Relaxed structures: Sm2O2S

In Sm2O2S, every Sm atom was replaced by Ce or Gd. Each began in the structure of Sm2O2S, and the atoms and the lattice relaxed within its symmetry.

Sm2O2S (P-3m1), spin-polarized, relaxed in r2SCAN (VASP):
{"group": "P-3m1", "cell": {"a": 3.914, "c": 6.675}, "sites": [["O", "2d", "1/3", "2/3", 0.6289], ["S", "1a", 0, 0, 0], ["Sm", "2d", "1/3", "2/3", 0.2811]]}

Sm2O2S (P-3m1), spin-polarized, relaxed in HSE06 (our DFT code):
{"group": "P-3m1", "cell": {"a": 3.901, "c": 6.684}, "sites": [["O", "2d", "1/3", "2/3", 0.6283], ["S", "1a", 0, 0, 0], ["Sm", "2d", "1/3", "2/3", 0.2821]]}

Ce2O2S (P-3m1), spin-polarized, relaxed in HSE06 (our DFT code):
{"group": "P-3m1", "cell": {"a": 3.993, "c": 6.885}, "sites": [["Ce", "2d", "1/3", "2/3", 0.2807], ["O", "2d", "1/3", "2/3", 0.6266], ["S", "1a", 0, 0, 0]]}

Ce2O2S (P-3m1), held on the lattice of Sm2O2S, spin-polarized, relaxed in PBEsol (our DFT code):
{"group": "P-3m1", "cell": {"a": 3.844, "c": 6.61}, "sites": [["Ce", "2d", "1/3", "2/3", 0.2764], ["O", "2d", "1/3", "2/3", 0.6291], ["S", "1a", 0, 0, 0]]}

Ce2O2S (P-3m1), held on the lattice of Sm2O2S, spin-polarized, relaxed in HSE06 (our DFT code):
{"group": "P-3m1", "cell": {"a": 3.902, "c": 6.682}, "sites": [["Ce", "2d", "1/3", "2/3", 0.2772], ["O", "2d", "1/3", "2/3", 0.629], ["S", "1a", 0, 0, 0]]}
